Computed properties of TaWP2Cl2 (P-6m2)

This crystal was built from NbWP2Cl2 (P-6m2; itself made from WSe2 by substitution) by replacing Nb by Ta.

Method
We optimised the atoms and lattice with plane-wave PBE+D3(BJ) in GPAW, keeping the symmetry.

Computing times, on virtual CPUs of a shared server
Method | k-points | One run
PBE+D3(BJ) (GPAW) | 15×15×3 | 76 s on 4 CPUs
r2SCAN+rVV10 (VASP) | 15×15×3 | not given
One run is the wall time to compute the 6-atom cell from scratch, at fixed geometry with those k-points, plus any analysis of its bands, orbitals and charges, which differs between methods.

A machine-learned potential finds that this structure, once disturbed, distorts and gains at least 258 meV per atom. The density of states is a broadened average over interpolated bands, and can be 20% or more from the value at the Fermi level itself. The formation energy's elemental references include orthorhombic P. A review of the runs doubts the density of states, as the k-mesh, or the interpolation on it, may be too coarse.

Properties
Method | Formation energy (eV/atom) | Volume per atom (Å³) | Density of states at E_F (states/eV per atom)
PBE+D3(BJ) | −0.062 | 17.32 | 0.53

It has no band gap in PBE+D3(BJ), and the states at the Fermi level are mainly W d and Ta d.

Structure
The crystal is hexagonal (P-6m2). Its primitive cell in fractional coordinates:
a, b, c = 2.998, 2.998, 13.349 Å; α, β, γ = 90°, 90°, 120°
P 0.6667 0.3333 0.1437
P 0.6667 0.3333 0.8563
Cl 0.3333 0.6667 0.6376
Cl 0.3333 0.6667 0.3624
Ta 0.3333 0.6667 0
W 0.6667 0.3333 0.5